Relaxed structures: CdAl2Se2Te2

The Al and Cd atoms of CdAl2Se2Te2 were arranged in different patterns on the sites that they share. All patterns used one cell of 14 atoms with 6 of these sites, and the atoms and the lattice relaxed.

CdAl2Se2Te2 (C2), C2 order with 67% unlike pairs, relaxed in PBEsol (VASP):
{"group": "C2", "cell": {"a": 8.311, "b": 11.143, "c": 5.939, "beta": 133.34}, "sites": [["Al", "2a", 0, 0.4918, 0], ["Al", "2b", 0, 0.2595, 0.5], ["Cd", "2a", 0, 0.9958, 0], ["Se", "4c", 0.2294, 0.3615, 0.9935], ["Te", "4c", 0.2154, 0.6399, 0.472]]}
